Relaxed structures: Cd3ZnSe4

In Cd3ZnSe4, every Se atom was replaced by S or Te. Each began in the structure of Cd3ZnSe4, and the atoms and the lattice relaxed within its symmetry.

Cd3ZnSe4 (P3m1), relaxed in PBEsol (GPAW):
{"group": "P3m1", "cell": {"a": 4.207, "c": 13.867}, "sites": [["Cd", "1b", "1/3", "2/3", 0.0015], ["Cd", "1c", "2/3", "1/3", 0.2595], ["Cd", "1c", "2/3", "1/3", 0.7438], ["Se", "1b", "1/3", "2/3", 0.1904], ["Se", "1b", "1/3", "2/3", 0.6755], ["Se", "1c", "2/3", "1/3", 0.4491], ["Se", "1c", "2/3", "1/3", 0.9328], ["Zn", "1b", "1/3", "2/3", 0.4992]]}

Cd3ZnS4 (P3m1), relaxed in PBEsol (GPAW):
{"group": "P3m1", "cell": {"a": 4.023, "c": 13.259}, "sites": [["Cd", "1b", "1/3", "2/3", 0.0015], ["Cd", "1c", "2/3", "1/3", 0.2601], ["Cd", "1c", "2/3", "1/3", 0.7432], ["S", "1b", "1/3", "2/3", 0.1906], ["S", "1b", "1/3", "2/3", 0.6745], ["S", "1c", "2/3", "1/3", 0.45], ["S", "1c", "2/3", "1/3", 0.9323], ["Zn", "1b", "1/3", "2/3", 0.4995]]}

Cd3ZnTe4 (P3m1), relaxed in PBEsol (GPAW):
{"group": "P3m1", "cell": {"a": 4.489, "c": 14.818}, "sites": [["Cd", "1b", "1/3", "2/3", 0.0014], ["Cd", "1c", "2/3", "1/3", 0.2582], ["Cd", "1c", "2/3", "1/3", 0.7451], ["Te", "1b", "1/3", "2/3", 0.1899], ["Te", "1b", "1/3", "2/3", 0.6771], ["Te", "1c", "2/3", "1/3", 0.4472], ["Te", "1c", "2/3", "1/3", 0.9335], ["Zn", "1b", "1/3", "2/3", 0.4992]]}

Cd3ZnS4 (P3m1), held on the lattice of Cd3ZnSe4, relaxed in PBEsol (GPAW):
{"group": "P3m1", "cell": {"a": 4.207, "c": 13.867}, "sites": [["Cd", "1b", "1/3", "2/3", 0.0004], ["Cd", "1c", "2/3", "1/3", 0.2582], ["Cd", "1c", "2/3", "1/3", 0.7426], ["S", "1b", "1/3", "2/3", 0.1906], ["S", "1b", "1/3", "2/3", 0.6761], ["S", "1c", "2/3", "1/3", 0.449], ["S", "1c", "2/3", "1/3", 0.9329], ["Zn", "1b", "1/3", "2/3", 0.5021]]}
